Relaxed structures: In5GaP3Sb3

In In5GaP3Sb3, every Ga atom was replaced by B or Al. Each began in the structure of In5GaP3Sb3, and the atoms and the lattice relaxed within its symmetry.

In5GaP3Sb3 (P3m1), relaxed in optPBE-vdW (VASP):
{"group": "P3m1", "cell": {"a": 4.419, "c": 21.734}, "sites": [["Ga", "1b", "1/3", "2/3", 0.6736], ["In", "1a", 0, 0, 0.0048], ["In", "1a", 0, 0, 0.4998], ["In", "1b", "1/3", "2/3", 0.1596], ["In", "1c", "2/3", "1/3", 0.3446], ["In", "1c", "2/3", "1/3", 0.8198], ["P", "1a", 0, 0, 0.1239], ["P", "1b", "1/3", "2/3", 0.7842], ["P", "1c", "2/3", "1/3", 0.4635], ["Sb", "1a", 0, 0, 0.6323], ["Sb", "1b", "1/3", "2/3", 0.2918], ["Sb", "1c", "2/3", "1/3", 0.9522]]}

In5BP3Sb3 (P3m1), relaxed in PBEsol (VASP):
{"group": "P3m1", "cell": {"a": 4.222, "c": 21.04}, "sites": [["B", "1b", "1/3", "2/3", 0.6771], ["In", "1a", 0, 0, 0.0005], ["In", "1a", 0, 0, 0.5102], ["In", "1b", "1/3", "2/3", 0.1596], ["In", "1c", "2/3", "1/3", 0.3508], ["In", "1c", "2/3", "1/3", 0.81], ["P", "1a", 0, 0, 0.1207], ["P", "1b", "1/3", "2/3", 0.77], ["P", "1c", "2/3", "1/3", 0.4707], ["Sb", "1a", 0, 0, 0.6445], ["Sb", "1b", "1/3", "2/3", 0.2929], ["Sb", "1c", "2/3", "1/3", 0.9431]]}

In5AlP3Sb3 (P3m1), relaxed in PBEsol (VASP):
{"group": "P3m1", "cell": {"a": 4.339, "c": 21.301}, "sites": [["Al", "1b", "1/3", "2/3", 0.6739], ["In", "1a", 0, 0, 0.0047], ["In", "1a", 0, 0, 0.4992], ["In", "1b", "1/3", "2/3", 0.1595], ["In", "1c", "2/3", "1/3", 0.3443], ["In", "1c", "2/3", "1/3", 0.8204], ["P", "1a", 0, 0, 0.124], ["P", "1b", "1/3", "2/3", 0.7848], ["P", "1c", "2/3", "1/3", 0.4634], ["Sb", "1a", 0, 0, 0.6318], ["Sb", "1b", "1/3", "2/3", 0.2916], ["Sb", "1c", "2/3", "1/3", 0.9523]]}

In5AlP3Sb3 (P3m1), relaxed in optPBE-vdW (VASP):
{"group": "P3m1", "cell": {"a": 4.421, "c": 21.706}, "sites": [["Al", "1b", "1/3", "2/3", 0.6738], ["In", "1a", 0, 0, 0.0044], ["In", "1a", 0, 0, 0.4999], ["In", "1b", "1/3", "2/3", 0.1597], ["In", "1c", "2/3", "1/3", 0.3445], ["In", "1c", "2/3", "1/3", 0.82], ["P", "1a", 0, 0, 0.1237], ["P", "1b", "1/3", "2/3", 0.7837], ["P", "1c", "2/3", "1/3", 0.4636], ["Sb", "1a", 0, 0, 0.6326], ["Sb", "1b", "1/3", "2/3", 0.292], ["Sb", "1c", "2/3", "1/3", 0.9521]]}
